Computed properties of Hf6ZrN7 (C2/m)

The starting structure is that of HfN (Fm-3m), with 1/7 of the Hf replaced by Zr in one ordered arrangement.

Method
VASP relaxed the cell in PBE, with PBE PAW potentials (N, Zr_sv, Hf_pv), a 520 eV cutoff, Gaussian smearing of 0.1 eV. A copy was also relaxed with the machine-learned potential PET-OMAD-S.

Computing times, on virtual CPUs of a shared server
Method | k-points | One run
PBE (VASP) | 8×8×5 | 4.2 min on 4 CPUs
r2SCAN (VASP) | 8×8×5 | 3.9 min on 16 CPUs
PET-OMAD-S | n/a | under 1 s on 1 CPU
One run is the wall time to compute the 14-atom cell from scratch, at fixed geometry with those k-points, plus any analysis of its bands, orbitals and charges, which differs between methods.

The density of states is a broadened average over interpolated bands, and can be 20% or more from the value at the Fermi level itself.

Structure
{"space_group": "C2/m (No. 12)", "abc_angstrom": [10.155, 4.545, 7.188], "angles": [90, 98.16, 90], "sites": [["N", "4i", 0.2182, 0, 0.1454], ["N", "4i", 0.0729, 0, 0.7096], ["N", "4i", 0.3571, 0, 0.571], ["N", "2b", 0, 0.5, 0], ["Zr", "2a", 0, 0, 0], ["Hf", "4i", 0.4299, 0, 0.285], ["Hf", "4i", 0.1434, 0, 0.4272], ["Hf", "4i", 0.7141, 0, 0.141]]}

Stability
At 0 K, PET-OMAD-S finds no imaginary vibration in a supercell of 56 atoms.

Properties
Formation energy (eV/atom): PBE gives −1.754, PET-OMAD-S gives −1.944
Bulk modulus (GPa): PET-OMAD-S gives 263
Density of states within 0.4 eV of E_F (states/eV per atom): PBE gives 0.32